Relaxed structures: CdTe

One point defect at a time was put into CdTe: Cd-on-Te antisite; Cd vacancy. The perfect cell has 36 atoms. Its lattice was held, and the atoms relaxed.

A neutral Cd-on-Te antisite in CdTe (P3m1), 36-atom cell, spin-polarized, relaxed in PBEsol (VASP):
{"group": "R3m", "cell": {"a": 13.755, "c": 22.56}, "sites": [["Cd", "3a", 0, 0, 0.0084], ["Cd", "3a", 0, 0, 0.2238], ["Cd", "3a", 0, 0, 0.5575], ["Cd", "3a", 0, 0, 0.8815], ["Cd", "9b", 0.2215, 0.4429, 0.3886], ["Cd", "9b", 0.2215, 0.1107, 0.0557], ["Cd", "9b", 0.2217, 0.1109, 0.3901], ["Cd", "18c", 0.0004, 0.3324, 0.2227], ["Te", "3a", 0, 0, 0.3481], ["Te", "3a", 0, 0, 0.6821], ["Te", "9b", 0.2209, 0.4418, 0.5135], ["Te", "9b", 0.221, 0.1105, 0.1803], ["Te", "9b", 0.2216, 0.1108, 0.5147], ["Te", "18c", 0.0009, 0.3322, 0.014]]}

A neutral Cd vacancy in CdTe (P3m1), 36-atom cell, spin-polarized, relaxed in PBEsol (VASP):
{"group": "R3m", "cell": {"a": 13.755, "c": 22.56}, "sites": [["Cd", "3a", 0, 0, 0.2231], ["Cd", "3a", 0, 0, 0.5552], ["Cd", "9b", 0.2111, 0.1055, 0.0546], ["Cd", "9b", 0.2209, 0.4418, 0.0545], ["Cd", "9b", 0.2213, 0.1107, 0.7278], ["Cd", "18c", 0.0081, 0.3374, 0.5543], ["Te", "3a", 0, 0, 0.3478], ["Te", "3a", 0, 0, 0.6805], ["Te", "3a", 0, 0, 0.9999], ["Te", "9b", 0.2005, 0.1003, 0.8514], ["Te", "9b", 0.2217, 0.4433, 0.1802], ["Te", "9b", 0.222, 0.4439, 0.8468], ["Te", "18c", 0.0011, 0.3359, 0.3472]]}
